Relaxed structures: Ca2TeF2

In Ca2TeF2, one Ca atom in 10 was replaced by Na, Ag or La. All runs used one cell of 25 atoms, in which the atoms and the lattice relaxed.

Ca2TeF2 (I4/mmm), relaxed in WC (SIESTA):
{"group": "I4/mmm", "cell": {"a": 3.94, "c": 12.385}, "sites": [["Ca", "4e", 0, 0, 0.3512], ["F", "4d", 0, 0.5, 0.25], ["Te", "2a", 0, 0, 0]]}

Na substituting for Ca in Ca2TeF2 (I4/mmm), 1 in 10, relaxed in r2SCAN (our DFT code):
{"group": "I4", "cell": {"a": 8.8, "c": 12.647}, "sites": [["Ca", "2a", 0, 0, 0.9524], ["Ca", "8c", 0.0984, 0.7017, 0.4463], ["Ca", "8c", 0.1045, 0.6996, 0.7506], ["F", "4b", 0, 0.5, 0.3475], ["F", "8c", 0.0964, 0.2001, 0.8498], ["F", "8c", 0.1039, 0.2053, 0.3532], ["Na", "2a", 0, 0, 0.2576], ["Te", "2a", 0, 0, 0.6009], ["Te", "8c", 0.1008, 0.6968, 0.0985]]}

Na substituting for Ca in Ca2TeF2 (I4/mmm), 1 in 10, relaxed in PBEsol (our DFT code):
{"group": "I4", "cell": {"a": 8.721, "c": 12.572}, "sites": [["Ca", "2a", 0, 0, 0.9526], ["Ca", "8c", 0.0984, 0.7016, 0.4469], ["Ca", "8c", 0.1045, 0.6996, 0.7503], ["F", "4b", 0, 0.5, 0.3472], ["F", "8c", 0.0962, 0.2001, 0.8498], ["F", "8c", 0.104, 0.2053, 0.3534], ["Na", "2a", 0, 0, 0.2556], ["Te", "2a", 0, 0, 0.601], ["Te", "8c", 0.1009, 0.6966, 0.0987]]}

Na substituting for Ca in Ca2TeF2 (I4/mmm), 1 in 10, relaxed in WC (SIESTA):
{"group": "I4", "cell": {"a": 8.76, "c": 12.595}, "sites": [["Ca", "2a", 0, 0, 0.9527], ["Ca", "8c", 0.0983, 0.7015, 0.4467], ["Ca", "8c", 0.1045, 0.6997, 0.7504], ["F", "4b", 0, 0.5, 0.3473], ["F", "8c", 0.0963, 0.2001, 0.8499], ["F", "8c", 0.104, 0.2054, 0.3533], ["Na", "2a", 0, 0, 0.2562], ["Te", "2a", 0, 0, 0.6012], ["Te", "8c", 0.1011, 0.6965, 0.0984]]}

Ag substituting for Ca in Ca2TeF2 (I4/mmm), 1 in 10, relaxed in r2SCAN (our DFT code):
{"group": "I4", "cell": {"a": 8.847, "c": 12.768}, "sites": [["Ag", "2a", 0, 0, 0.1733], ["Ca", "2a", 0, 0, 0.9409], ["Ca", "8c", 0.0972, 0.7042, 0.4468], ["Ca", "8c", 0.1067, 0.6986, 0.7538], ["F", "4b", 0, 0.5, 0.3517], ["F", "8c", 0.0953, 0.2022, 0.8501], ["F", "8c", 0.1096, 0.215, 0.363], ["Te", "2a", 0, 0, 0.6049], ["Te", "8c", 0.0827, 0.6987, 0.1057]]}

Ag substituting for Ca in Ca2TeF2 (I4/mmm), 1 in 10, relaxed in PBEsol (our DFT code):
{"group": "I4", "cell": {"a": 8.768, "c": 12.73}, "sites": [["Ag", "2a", 0, 0, 0.1673], ["Ca", "2a", 0, 0, 0.9387], ["Ca", "8c", 0.0971, 0.7041, 0.4478], ["Ca", "8c", 0.1078, 0.6982, 0.7537], ["F", "4b", 0, 0.5, 0.3517], ["F", "8c", 0.0951, 0.203, 0.8495], ["F", "8c", 0.1098, 0.2151, 0.3643], ["Te", "2a", 0, 0, 0.6057], ["Te", "8c", 0.0805, 0.6983, 0.1058]]}

Ag substituting for Ca in Ca2TeF2 (I4/mmm), 1 in 10, relaxed in WC (SIESTA):
{"group": "I4", "cell": {"a": 8.799, "c": 12.669}, "sites": [["Ag", "2a", 0, 0, 0.1818], ["Ca", "2a", 0, 0, 0.9434], ["Ca", "8c", 0.0979, 0.7042, 0.447], ["Ca", "8c", 0.1068, 0.6986, 0.7532], ["F", "4b", 0, 0.5, 0.3512], ["F", "8c", 0.0954, 0.2019, 0.8498], ["F", "8c", 0.1083, 0.2132, 0.3619], ["Te", "2a", 0, 0, 0.605], ["Te", "8c", 0.0844, 0.6987, 0.1049]]}

La substituting for Ca in Ca2TeF2 (I4/mmm), 1 in 10, spin-polarized, relaxed in r2SCAN (our DFT code):
{"group": "I4", "cell": {"a": 8.918, "c": 12.496}, "sites": [["Ca", "2a", 0, 0, 0.949], ["Ca", "8c", 0.0964, 0.7013, 0.7506], ["Ca", "8c", 0.1004, 0.6991, 0.4519], ["F", "4b", 0, 0.5, 0.351], ["F", "8c", 0.1011, 0.201, 0.8506], ["F", "8c", 0.1022, 0.2052, 0.3513], ["La", "2a", 0, 0, 0.2311], ["Te", "2a", 0, 0, 0.5994], ["Te", "8c", 0.1024, 0.6951, 0.1001]]}

La substituting for Ca in Ca2TeF2 (I4/mmm), 1 in 10, spin-polarized, relaxed in PBEsol (our DFT code):
{"group": "I4", "cell": {"a": 8.836, "c": 12.398}, "sites": [["Ca", "2a", 0, 0, 0.948], ["Ca", "8c", 0.0965, 0.7009, 0.7497], ["Ca", "8c", 0.1004, 0.6985, 0.4532], ["F", "4b", 0, 0.5, 0.3509], ["F", "8c", 0.1015, 0.2011, 0.8502], ["F", "8c", 0.1017, 0.204, 0.3514], ["La", "2a", 0, 0, 0.2333], ["Te", "2a", 0, 0, 0.5996], ["Te", "8c", 0.1008, 0.6971, 0.0998]]}

La substituting for Ca in Ca2TeF2 (I4/mmm), 1 in 10, spin-polarized, relaxed in WC (SIESTA):
{"group": "I4", "cell": {"a": 8.878, "c": 12.408}, "sites": [["Ca", "2a", 0, 0, 0.9485], ["Ca", "8c", 0.0963, 0.7011, 0.7499], ["Ca", "8c", 0.1008, 0.6987, 0.4527], ["F", "4b", 0, 0.5, 0.3511], ["F", "8c", 0.1012, 0.2009, 0.8504], ["F", "8c", 0.102, 0.2048, 0.3512], ["La", "2a", 0, 0, 0.2335], ["Te", "2a", 0, 0, 0.5991], ["Te", "8c", 0.1015, 0.6959, 0.0999]]}
